Pd2Ni2GeTa (P4mm)

This crystal was built from Pd2Ni2GeSi (P4mm) by replacing Si by Ta.

Method
We optimised the atoms and lattice with plane-wave r2SCAN in VASP, keeping the symmetry. We then ran the hybrid HSE06 (VASP) on the result. For comparison we relaxed it with PBEsol (VASP) and the machine-learned potential PET-OMat-S.

Computing times, on virtual CPUs of a shared Intel Xeon server
Method | k-points | One run
r2SCAN (VASP) | 11×11×6 | not given
r2SCAN (GPAW) | 11×11×6 | 2.6 min on 8 CPUs
PBEsol (VASP) | 11×11×6 | not given
rSCAN (VASP) | 11×11×6 | not given
HSE06 (VASP) | 10×10×6 | not given
PET-OMat-S | n/a | under 1 s on 1 CPU
One run is the wall time to compute the 6-atom cell from scratch, at fixed geometry with those k-points, plus any analysis of its bands, orbitals and charges, which differs between methods. HSE06 (VASP) takes its exact exchange from every second k-point along each axis.

The cell's proportions changed by 23% as it relaxed. A machine-learned potential finds that this structure, once disturbed, distorts and gains at least 67 meV per atom. The properties listed below are for a state with no moment on Ni. HSE06 tends to make a metal's bands too wide and its moments too large, so a GGA is often nearer to measurement. The density of states is a broadened average over interpolated bands, and can be 20% or more from the value at the Fermi level itself.

Structure
{"space_group": "P4mm (No. 99)", "abc_angstrom": [3.428, 3.428, 7.337], "angles": [90, 90, 90], "sites": [["Ta", "1b", 0.5, 0.5, 0.2246], ["Ni", "2c", 0, 0.5, 0.9695], ["Ge", "1a", 0, 0, 0.7454], ["Pd", "1a", 0, 0, 0.4034], ["Pd", "1b", 0.5, 0.5, 0.6351]]}

Stability
At 0 K, PET-OMat-S finds it unstable against strain.

Properties
Property | Method and value
Formation energy (eV/atom) | r2SCAN gives −0.193, PBEsol gives −0.234, PET-OMat-S gives −0.211
Volume per atom (Å³) | r2SCAN gives 14.37, PBEsol gives 14.12, PET-OMat-S gives 14.68
Density of states at E_F (states/eV per atom) | r2SCAN gives 0.37, HSE06 gives 0.24, PBEsol gives 0.44

It has no band gap in r2SCAN. It has none in HSE06 either.